Computed properties of Pb6C5 (C2/m)

This crystal was built from Sn6C5 (C2/m; itself made from Nb6C5 by substitution) by replacing Sn by Pb.

Structure relaxed by PBEsol in the program GPAW. Relaxed separately: the machine-learned potential MACE-MPA-0.

Computing times, on virtual CPUs of a shared server
Method | k-points | One run
PBEsol (GPAW) | 7×7×6 | 4.5 min on 8 CPUs
MS2 (VASP) | 7×7×6 | not given
MACE-MPA-0 | n/a | under 1 s on 1 CPU
One run is the wall time to compute the 11-atom cell from scratch, at fixed geometry with those k-points, plus any analysis of its bands, orbitals and charges, which differs between methods.

A machine-learned potential finds that this structure, once disturbed, distorts and gains at least 44 meV per atom. The density of states is a broadened average over interpolated bands, and can be 20% or more from the value at the Fermi level itself. The formation energy's elemental references include diamond-cubic C.

The crystal is monoclinic (C2/m). Its primitive cell in extended XYZ format, in Å:
11
Lattice="-5.3501 -1.0663 2.9137 5.3501 -1.0663 2.9137 0 6.1899 0.0419" pbc="T T T"
C 0 2.029 2.935
C -1.782 -1.066 2.914
C 1.782 -1.066 2.914
C -3.582 2.029 2.935
C 3.582 2.029 2.935
Pb 0 4.002 1.541
Pb 0 0.056 4.328
Pb 1.848 3.028 4.351
Pb 1.848 1.03 1.518
Pb -1.848 1.03 1.518
Pb -1.848 3.028 4.351

Property | PBEsol | MACE-MPA-0
Formation energy (eV/atom) | 1.563 | 1.555
Volume per atom (Å³) | 17.59 | 18.57
Bulk modulus (GPa) | n/a | 71
Density of states within 0.4 eV of E_F (states/eV per atom) | 0.43 | n/a

It has no band gap in PBEsol, and the states at the Fermi level are mainly C p and Pb p.

At 0 K, MACE-MPA-0 finds no imaginary vibration at the zone centre. In PBEsol it is unstable against its elements.